Relaxed structures: Hf2ZrCN2

In Hf2ZrCN2, every Zr atom was replaced by Ti, Nb or Ta. Each began in the structure of Hf2ZrCN2, and the atoms and the lattice relaxed within its symmetry.

Hf2ZrCN2 (I4/mmm), relaxed in r2SCAN (our DFT code):
{"group": "I4/mmm", "cell": {"a": 3.238, "c": 13.823}, "sites": [["C", "2b", 0, 0, 0.5], ["Hf", "4e", 0, 0, 0.3368], ["N", "4e", 0, 0, 0.171], ["Zr", "2a", 0, 0, 0]]}

Hf2ZrCN2 (I4/mmm), relaxed in r2SCAN-L (VASP):
{"group": "I4/mmm", "cell": {"a": 3.235, "c": 13.821}, "sites": [["C", "2b", 0, 0, 0.5], ["Hf", "4e", 0, 0, 0.3367], ["N", "4e", 0, 0, 0.1714], ["Zr", "2a", 0, 0, 0]]}

Hf2ZrCN2 (I4/mmm), relaxed in SCAN (VASP):
{"group": "I4/mmm", "cell": {"a": 3.222, "c": 13.754}, "sites": [["C", "2b", 0, 0, 0.5], ["Hf", "4e", 0, 0, 0.3366], ["N", "4e", 0, 0, 0.1712], ["Zr", "2a", 0, 0, 0]]}

Hf2TiCN2 (I4/mmm), relaxed in r2SCAN (our DFT code):
{"group": "I4/mmm", "cell": {"a": 3.147, "c": 13.634}, "sites": [["C", "2b", 0, 0, 0.5], ["Hf", "4e", 0, 0, 0.3399], ["N", "4e", 0, 0, 0.1673], ["Ti", "2a", 0, 0, 0]]}

Hf2TiCN2 (I4/mmm), relaxed in PBEsol (our DFT code):
{"group": "I4/mmm", "cell": {"a": 3.131, "c": 13.519}, "sites": [["C", "2b", 0, 0, 0.5], ["Hf", "4e", 0, 0, 0.3389], ["N", "4e", 0, 0, 0.1664], ["Ti", "2a", 0, 0, 0]]}

Hf2TiCN2 (I4/mmm), relaxed in r2SCAN-L (VASP):
{"group": "I4/mmm", "cell": {"a": 3.146, "c": 13.633}, "sites": [["C", "2b", 0, 0, 0.5], ["Hf", "4e", 0, 0, 0.3397], ["N", "4e", 0, 0, 0.1678], ["Ti", "2a", 0, 0, 0]]}

Hf2TiCN2 (I4/mmm), relaxed in SCAN (VASP):
{"group": "I4/mmm", "cell": {"a": 3.132, "c": 13.562}, "sites": [["C", "2b", 0, 0, 0.5], ["Hf", "4e", 0, 0, 0.3397], ["N", "4e", 0, 0, 0.1674], ["Ti", "2a", 0, 0, 0]]}

Hf2NbCN2 (I4/mmm), relaxed in PBEsol (our DFT code):
{"group": "I4/mmm", "cell": {"a": 3.162, "c": 13.61}, "sites": [["C", "2b", 0, 0, 0.5], ["Hf", "4e", 0, 0, 0.3384], ["N", "4e", 0, 0, 0.1693], ["Nb", "2a", 0, 0, 0]]}

Hf2NbCN2 (I4/mmm), relaxed in r2SCAN-L (VASP):
{"group": "I4/mmm", "cell": {"a": 3.177, "c": 13.737}, "sites": [["C", "2b", 0, 0, 0.5], ["Hf", "4e", 0, 0, 0.3392], ["N", "4e", 0, 0, 0.1708], ["Nb", "2a", 0, 0, 0]]}

Hf2NbCN2 (I4/mmm), relaxed in SCAN (VASP):
{"group": "I4/mmm", "cell": {"a": 3.16, "c": 13.664}, "sites": [["C", "2b", 0, 0, 0.5], ["Hf", "4e", 0, 0, 0.3394], ["N", "4e", 0, 0, 0.1705], ["Nb", "2a", 0, 0, 0]]}

Hf2TaCN2 (I4/mmm), relaxed in r2SCAN (our DFT code):
{"group": "I4/mmm", "cell": {"a": 3.175, "c": 13.671}, "sites": [["C", "2b", 0, 0, 0.5], ["Hf", "4e", 0, 0, 0.339], ["N", "4e", 0, 0, 0.169], ["Ta", "2a", 0, 0, 0]]}

Hf2TaCN2 (I4/mmm), relaxed in PBEsol (our DFT code):
{"group": "I4/mmm", "cell": {"a": 3.162, "c": 13.544}, "sites": [["C", "2b", 0, 0, 0.5], ["Hf", "4e", 0, 0, 0.3376], ["N", "4e", 0, 0, 0.1679], ["Ta", "2a", 0, 0, 0]]}

Hf2TaCN2 (I4/mmm), relaxed in r2SCAN-L (VASP):
{"group": "I4/mmm", "cell": {"a": 3.176, "c": 13.679}, "sites": [["C", "2b", 0, 0, 0.5], ["Hf", "4e", 0, 0, 0.3388], ["N", "4e", 0, 0, 0.1696], ["Ta", "2a", 0, 0, 0]]}

Hf2TaCN2 (I4/mmm), relaxed in SCAN (VASP):
{"group": "I4/mmm", "cell": {"a": 3.155, "c": 13.601}, "sites": [["C", "2b", 0, 0, 0.5], ["Hf", "4e", 0, 0, 0.3391], ["N", "4e", 0, 0, 0.1692], ["Ta", "2a", 0, 0, 0]]}

Hf2TiCN2 (I4/mmm), held on the lattice of Hf2ZrCN2, relaxed in r2SCAN (our DFT code):
{"group": "I4/mmm", "cell": {"a": 3.238, "c": 13.823}, "sites": [["C", "2b", 0, 0, 0.5], ["Hf", "4e", 0, 0, 0.3405], ["N", "4e", 0, 0, 0.1671], ["Ti", "2a", 0, 0, 0]]}

Hf2TiCN2 (I4/mmm), held on the lattice of Hf2ZrCN2, relaxed in PBEsol (our DFT code):
{"group": "I4/mmm", "cell": {"a": 3.217, "c": 13.733}, "sites": [["C", "2b", 0, 0, 0.5], ["Hf", "4e", 0, 0, 0.3396], ["N", "4e", 0, 0, 0.1664], ["Ti", "2a", 0, 0, 0]]}

Hf2TiCN2 (I4/mmm), held on the lattice of Hf2ZrCN2, relaxed in r2SCAN-L (VASP):
{"group": "I4/mmm", "cell": {"a": 3.235, "c": 13.821}, "sites": [["C", "2b", 0, 0, 0.5], ["Hf", "4e", 0, 0, 0.3402], ["N", "4e", 0, 0, 0.1676], ["Ti", "2a", 0, 0, 0]]}

Hf2TiCN2 (I4/mmm), held on the lattice of Hf2ZrCN2, relaxed in SCAN (VASP):
{"group": "I4/mmm", "cell": {"a": 3.222, "c": 13.754}, "sites": [["C", "2b", 0, 0, 0.5], ["Hf", "4e", 0, 0, 0.3402], ["N", "4e", 0, 0, 0.1671], ["Ti", "2a", 0, 0, 0]]}
